Relaxed structures: Rh3BSn

In Rh3BSn, one Sn atom in 6 was replaced by Ga or Sb. All runs used one cell of 30 atoms, in which the atoms and the lattice relaxed.

Rh3BSn (I4/mcm), relaxed in PBEsol:
{"group": "I4/mcm", "cell": {"a": 5.708, "c": 8.423}, "sites": [["B", "4c", 0, 0, 0], ["Rh", "4a", 0, 0, 0.25], ["Rh", "8h", 0.1955, 0.3045, 0], ["Sn", "4b", 0, 0.5, 0.25]]}

Rh3BSn (I4/mcm), relaxed in r2SCAN+SOC:
{"group": "I4/mcm", "cell": {"a": 5.73, "c": 8.48}, "sites": [["B", "4c", 0, 0, 0], ["Rh", "4a", 0, 0, 0.25], ["Rh", "8h", 0.193, 0.307, 0], ["Sn", "4b", 0, 0.5, 0.25]]}

Rh3BSn (I4/mcm), relaxed in HSE06:
{"group": "I4/mcm", "cell": {"a": 5.709, "c": 8.404}, "sites": [["B", "4c", 0, 0, 0], ["Rh", "4a", 0, 0, 0.25], ["Rh", "8h", 0.197, 0.303, 0], ["Sn", "4b", 0, 0.5, 0.25]]}

Rh3BSn (I4/mcm), relaxed in HSE12s:
{"group": "I4/mcm", "cell": {"a": 5.69, "c": 8.38}, "sites": [["B", "4c", 0, 0, 0], ["Rh", "4a", 0, 0, 0.25], ["Rh", "8h", 0.1968, 0.3032, 0], ["Sn", "4b", 0, 0.5, 0.25]]}

Ga substituting for Sn in Rh3BSn (I4/mcm), 1 in 6, relaxed in r2SCAN:
{"group": "I-42m", "cell": {"a": 5.706, "c": 25.364}, "sites": [["B", "4d", 0, 0.5, 0.25], ["B", "8h", 0, 0.5, 0.0828], ["Ga", "2a", 0, 0, 0], ["Rh", "4c", 0, 0.5, 0], ["Rh", "8h", 0, 0.5, 0.1663], ["Rh", "8i", 0.1889, 0.1889, 0.9205], ["Rh", "8i", 0.1911, 0.1911, 0.2485], ["Rh", "8i", 0.1926, 0.1926, 0.5835], ["Sn", "2b", 0, 0, 0.5], ["Sn", "4e", 0, 0, 0.1643], ["Sn", "4e", 0, 0, 0.333]]}

Ga substituting for Sn in Rh3BSn (I4/mcm), 1 in 6, relaxed in PBEsol:
{"group": "I-42m", "cell": {"a": 5.684, "c": 25.208}, "sites": [["B", "4d", 0, 0.5, 0.25], ["B", "8h", 0, 0.5, 0.0829], ["Ga", "2b", 0, 0, 0.5], ["Rh", "4c", 0, 0.5, 0], ["Rh", "8h", 0, 0.5, 0.1663], ["Rh", "8i", 0.1911, 0.1911, 0.4203], ["Rh", "8i", 0.193, 0.193, 0.7488], ["Rh", "8i", 0.1948, 0.1948, 0.0834], ["Sn", "2a", 0, 0, 0], ["Sn", "4e", 0, 0, 0.1668], ["Sn", "4e", 0, 0, 0.3355]]}

Ga substituting for Sn in Rh3BSn (I4/mcm), 1 in 6, relaxed in r2SCAN+SOC:
{"group": "I-42m", "cell": {"a": 5.705, "c": 25.373}, "sites": [["B", "4d", 0, 0.5, 0.25], ["B", "8h", 0, 0.5, 0.0828], ["Ga", "2a", 0, 0, 0], ["Rh", "4c", 0, 0.5, 0], ["Rh", "8h", 0, 0.5, 0.1663], ["Rh", "8i", 0.1888, 0.1888, 0.9206], ["Rh", "8i", 0.1909, 0.1909, 0.2485], ["Rh", "8i", 0.1924, 0.1924, 0.5836], ["Sn", "2b", 0, 0, 0.5], ["Sn", "4e", 0, 0, 0.1642], ["Sn", "4e", 0, 0, 0.3329]]}

Ga substituting for Sn in Rh3BSn (I4/mcm), 1 in 6, relaxed in HSE06:
{"group": "I-42m", "cell": {"a": 5.682, "c": 25.176}, "sites": [["B", "4d", 0, 0.5, 0.25], ["B", "8h", 0, 0.5, 0.0828], ["Ga", "2a", 0, 0, 0], ["Rh", "4c", 0, 0.5, 0], ["Rh", "8h", 0, 0.5, 0.1663], ["Rh", "8i", 0.1925, 0.1925, 0.9199], ["Rh", "8i", 0.1944, 0.1944, 0.2487], ["Rh", "8i", 0.1959, 0.1959, 0.5835], ["Sn", "2b", 0, 0, 0.5], ["Sn", "4e", 0, 0, 0.1646], ["Sn", "4e", 0, 0, 0.3332]]}

Ga substituting for Sn in Rh3BSn (I4/mcm), 1 in 6, relaxed in HSE12s:
{"group": "I-42m", "cell": {"a": 5.664, "c": 25.092}, "sites": [["B", "4d", 0, 0.5, 0.25], ["B", "8h", 0, 0.5, 0.0827], ["Ga", "2b", 0, 0, 0.5], ["Rh", "4c", 0, 0.5, 0], ["Rh", "8h", 0, 0.5, 0.1663], ["Rh", "8i", 0.1927, 0.1927, 0.4199], ["Rh", "8i", 0.1945, 0.1945, 0.7487], ["Rh", "8i", 0.196, 0.196, 0.0835], ["Sn", "2a", 0, 0, 0], ["Sn", "4e", 0, 0, 0.1668], ["Sn", "4e", 0, 0, 0.3354]]}

Sb substituting for Sn in Rh3BSn (I4/mcm), 1 in 6, relaxed in r2SCAN:
{"group": "I-42m", "cell": {"a": 5.722, "c": 25.559}, "sites": [["B", "4d", 0, 0.5, 0.25], ["B", "8h", 0, 0.5, 0.0838], ["Rh", "4c", 0, 0.5, 0], ["Rh", "8h", 0, 0.5, 0.1665], ["Rh", "8i", 0.1875, 0.1875, 0.9185], ["Rh", "8i", 0.1877, 0.1877, 0.5842], ["Rh", "8i", 0.1926, 0.1926, 0.2492], ["Sb", "2a", 0, 0, 0], ["Sn", "2b", 0, 0, 0.5], ["Sn", "4e", 0, 0, 0.1664], ["Sn", "4e", 0, 0, 0.332]]}

Sb substituting for Sn in Rh3BSn (I4/mcm), 1 in 6, relaxed in PBEsol:
{"group": "I-42m", "cell": {"a": 5.698, "c": 25.404}, "sites": [["B", "4d", 0, 0.5, 0.25], ["B", "8h", 0, 0.5, 0.0837], ["Rh", "4c", 0, 0.5, 0], ["Rh", "8h", 0, 0.5, 0.1665], ["Rh", "8i", 0.1891, 0.1891, 0.9184], ["Rh", "8i", 0.1894, 0.1894, 0.5842], ["Rh", "8i", 0.1949, 0.1949, 0.2492], ["Sb", "2a", 0, 0, 0], ["Sn", "2b", 0, 0, 0.5], ["Sn", "4e", 0, 0, 0.1665], ["Sn", "4e", 0, 0, 0.3319]]}

Sb substituting for Sn in Rh3BSn (I4/mcm), 1 in 6, relaxed in r2SCAN+SOC:
{"group": "I-42m", "cell": {"a": 5.722, "c": 25.565}, "sites": [["B", "4d", 0, 0.5, 0.25], ["B", "8h", 0, 0.5, 0.0838], ["Rh", "4c", 0, 0.5, 0], ["Rh", "8h", 0, 0.5, 0.1665], ["Rh", "8i", 0.1874, 0.1874, 0.9185], ["Rh", "8i", 0.1876, 0.1876, 0.5842], ["Rh", "8i", 0.1924, 0.1924, 0.2492], ["Sb", "2a", 0, 0, 0], ["Sn", "2b", 0, 0, 0.5], ["Sn", "4e", 0, 0, 0.1664], ["Sn", "4e", 0, 0, 0.3319]]}

Sb substituting for Sn in Rh3BSn (I4/mcm), 1 in 6, relaxed in HSE06:
{"group": "I-42m", "cell": {"a": 5.693, "c": 25.387}, "sites": [["B", "4d", 0, 0.5, 0.25], ["B", "8h", 0, 0.5, 0.0837], ["Rh", "4c", 0, 0.5, 0], ["Rh", "8h", 0, 0.5, 0.1664], ["Rh", "8i", 0.1889, 0.1889, 0.4185], ["Rh", "8i", 0.1895, 0.1895, 0.0841], ["Rh", "8i", 0.1955, 0.1955, 0.7492], ["Sb", "2b", 0, 0, 0.5], ["Sn", "2a", 0, 0, 0], ["Sn", "4e", 0, 0, 0.1681], ["Sn", "4e", 0, 0, 0.3335]]}

Sb substituting for Sn in Rh3BSn (I4/mcm), 1 in 6, relaxed in HSE12s:
{"group": "I-42m", "cell": {"a": 5.674, "c": 25.309}, "sites": [["B", "4d", 0, 0.5, 0.25], ["B", "8h", 0, 0.5, 0.0837], ["Rh", "4c", 0, 0.5, 0], ["Rh", "8h", 0, 0.5, 0.1664], ["Rh", "8i", 0.1888, 0.1888, 0.9186], ["Rh", "8i", 0.1896, 0.1896, 0.5841], ["Rh", "8i", 0.1956, 0.1956, 0.2492], ["Sb", "2a", 0, 0, 0], ["Sn", "2b", 0, 0, 0.5], ["Sn", "4e", 0, 0, 0.1665], ["Sn", "4e", 0, 0, 0.3319]]}
